Relaxed structures: DyAuPb

In DyAuPb, every Au atom was replaced by Cu, Pt or Hg. Each began in the structure of DyAuPb, and the atoms and the lattice relaxed within its symmetry.

DyAuPb (F-43m), spin-polarized, relaxed in PBEsol (our DFT code):
{"group": "F-43m", "cell": {"a": 6.777}, "sites": [["Au", "4c", 0.25, 0.25, 0.25], ["Dy", "4a", 0, 0, 0], ["Pb", "4b", 0, 0, 0.5]]}

DyAuPb (F-43m), spin-polarized, relaxed in PBEsol+U (VASP):
{"group": "F-43m", "cell": {"a": 6.764}, "sites": [["Au", "4c", 0.25, 0.25, 0.25], ["Dy", "4a", 0, 0, 0], ["Pb", "4b", 0, 0, 0.5]]}

DyAuPb (F-43m), spin-polarized, relaxed in r2SCAN (VASP):
{"group": "F-43m", "cell": {"a": 6.833}, "sites": [["Au", "4c", 0.25, 0.25, 0.25], ["Dy", "4a", 0, 0, 0], ["Pb", "4b", 0, 0, 0.5]]}

DyAuPb (F-43m), spin-polarized, relaxed in MS-B86bl (VASP):
{"group": "F-43m", "cell": {"a": 6.83}, "sites": [["Au", "4c", 0.25, 0.25, 0.25], ["Dy", "4a", 0, 0, 0], ["Pb", "4b", 0, 0, 0.5]]}

DyCuPb (F-43m), spin-polarized, relaxed in PBEsol+U (VASP):
{"group": "F-43m", "cell": {"a": 6.496}, "sites": [["Cu", "4c", 0.25, 0.25, 0.25], ["Dy", "4a", 0, 0, 0], ["Pb", "4b", 0, 0, 0.5]]}

DyCuPb (F-43m), spin-polarized, relaxed in r2SCAN (VASP):
{"group": "F-43m", "cell": {"a": 6.558}, "sites": [["Cu", "4c", 0.25, 0.25, 0.25], ["Dy", "4a", 0, 0, 0], ["Pb", "4b", 0, 0, 0.5]]}

DyCuPb (F-43m), spin-polarized, relaxed in MS-B86bl (VASP):
{"group": "F-43m", "cell": {"a": 6.564}, "sites": [["Cu", "4c", 0.25, 0.25, 0.25], ["Dy", "4a", 0, 0, 0], ["Pb", "4b", 0, 0, 0.5]]}

DyPtPb (F-43m), spin-polarized, not the ground state, relaxed in PBEsol+U (VASP) (doubtful: the cells may be in different spin or electronic states, so their differences needn't come from the stated change):
{"group": "F-43m", "cell": {"a": 6.731}, "sites": [["Dy", "4a", 0, 0, 0], ["Pb", "4b", 0, 0, 0.5], ["Pt", "4c", 0.25, 0.25, 0.25]]}

DyPtPb (F-43m), spin-polarized, not the ground state, relaxed in MS-B86bl (VASP):
{"group": "F-43m", "cell": {"a": 6.711}, "sites": [["Dy", "4a", 0, 0, 0], ["Pb", "4b", 0, 0, 0.5], ["Pt", "4c", 0.25, 0.25, 0.25]]}

DyHgPb (F-43m), spin-polarized, relaxed in PBEsol+U (VASP):
{"group": "F-43m", "cell": {"a": 7.003}, "sites": [["Dy", "4a", 0, 0, 0], ["Hg", "4c", 0.25, 0.25, 0.25], ["Pb", "4b", 0, 0, 0.5]]}

DyHgPb (F-43m), spin-polarized, relaxed in r2SCAN (VASP):
{"group": "F-43m", "cell": {"a": 7.074}, "sites": [["Dy", "4a", 0, 0, 0], ["Hg", "4c", 0.25, 0.25, 0.25], ["Pb", "4b", 0, 0, 0.5]]}

DyHgPb (F-43m), spin-polarized, relaxed in MS-B86bl (VASP):
{"group": "F-43m", "cell": {"a": 7.072}, "sites": [["Dy", "4a", 0, 0, 0], ["Hg", "4c", 0.25, 0.25, 0.25], ["Pb", "4b", 0, 0, 0.5]]}

DyPtPb (F-43m), held on the lattice of DyAuPb, spin-polarized, relaxed in PBEsol (our DFT code):
{"group": "F-43m", "cell": {"a": 6.777}, "sites": [["Dy", "4a", 0, 0, 0], ["Pb", "4b", 0, 0, 0.5], ["Pt", "4c", 0.25, 0.25, 0.25]]}

DyPtPb (F-43m), held on the lattice of DyAuPb, spin-polarized, relaxed in PBEsol+U (VASP):
{"group": "F-43m", "cell": {"a": 6.764}, "sites": [["Dy", "4a", 0, 0, 0], ["Pb", "4b", 0, 0, 0.5], ["Pt", "4c", 0.25, 0.25, 0.25]]}

DyPtPb (F-43m), held on the lattice of DyAuPb, spin-polarized, relaxed in r2SCAN (VASP):
{"group": "F-43m", "cell": {"a": 6.833}, "sites": [["Dy", "4a", 0, 0, 0], ["Pb", "4b", 0, 0, 0.5], ["Pt", "4c", 0.25, 0.25, 0.25]]}

DyPtPb (F-43m), held on the lattice of DyAuPb, spin-polarized, relaxed in MS-B86bl (VASP):
{"group": "F-43m", "cell": {"a": 6.83}, "sites": [["Dy", "4a", 0, 0, 0], ["Pb", "4b", 0, 0, 0.5], ["Pt", "4c", 0.25, 0.25, 0.25]]}
